Crystal record: ScGeSbTe4 (Cccm)

This crystal was modelled from ScGeSbTe4 (I-4m2; itself made from GeSb2Te4 by substitution) by rearranging the Sc and Ge atoms into a pattern of space group Cccm.

Method
We optimised the atoms and lattice with plane-wave PBE in VASP, keeping the symmetry. For comparison we relaxed it with the machine-learned potential SevenNet-0 and MS2 (VASP).

Computing times, on virtual CPUs of a shared server
Method | k-points | One run
PBE (VASP) | 4×4×3 | 3.4 min on 2 CPUs
MS2 (VASP) | 4×4×3 | 2.8 min on 6 CPUs
SevenNet-0 | n/a | under 1 s on 1 CPU
One run is the wall time to compute the 14-atom cell from scratch, at fixed geometry with those k-points, plus any analysis of its bands, orbitals and charges, which differs between methods.

Structure
data_ScGeSbTe4
_symmetry_space_group_name_H-M 'Cccm'
_symmetry_Int_Tables_number 66
_cell_length_a 8.586
_cell_length_b 11.934
_cell_length_c 8.496
_cell_angle_alpha 90
_cell_angle_beta 90
_cell_angle_gamma 90
loop_
_atom_site_label
_atom_site_fract_x
_atom_site_fract_y
_atom_site_fract_z
Sc1 0 0.5 0.25
Ge1 0 0 0.25
Sb1 0.25 0.25 0
Te1 0.2459 0.5055 0
Te2 0 0.2561 0.25

Sc has 6 Te at 2.91 to 3.00 Å; Ge has 6 Te at 3.05 to 3.06 Å; Sb has 6 Te at 3.02 to 3.05 Å.

Stability
At 0 K, SevenNet-0 finds it unstable, with imaginary vibration at the zone centre (down to 52i cm⁻¹). In PBE another ordering, of space group F222, lies 13 meV/atom lower.

Properties
Method | Formation energy (eV/atom) | Volume per atom (Å³) | Bulk modulus (GPa)
PBE | −0.380 | 31.09 | n/a
SevenNet-0 | −0.420 | 31.00 | 40
MS2 | n/a | 29.89 | n/a

It has no band gap in PBE.